Relaxed structures: Ge2SiC

Hydrostatic pressure was applied to Ge2SiC. The atoms and the lattice relaxed at each pressure.

Ge2SiC (P-6m2), unstable to distortion according to a learned potential, relaxed in rVV10:
{"group": "P-6m2", "cell": {"a": 3.734, "c": 7.504}, "sites": [["C", "1b", 0, 0, 0.5], ["Ge", "1a", 0, 0, 0], ["Ge", "1f", "2/3", "1/3", 0.5], ["Si", "1c", "1/3", "2/3", 0]]}

Ge2SiC (P-6m2), at 2 GPa, relaxed in rVV10:
{"group": "P-6m2", "cell": {"a": 3.718, "c": 6.896}, "sites": [["C", "1b", 0, 0, 0.5], ["Ge", "1a", 0, 0, 0], ["Ge", "1f", "2/3", "1/3", 0.5], ["Si", "1c", "1/3", "2/3", 0]]}
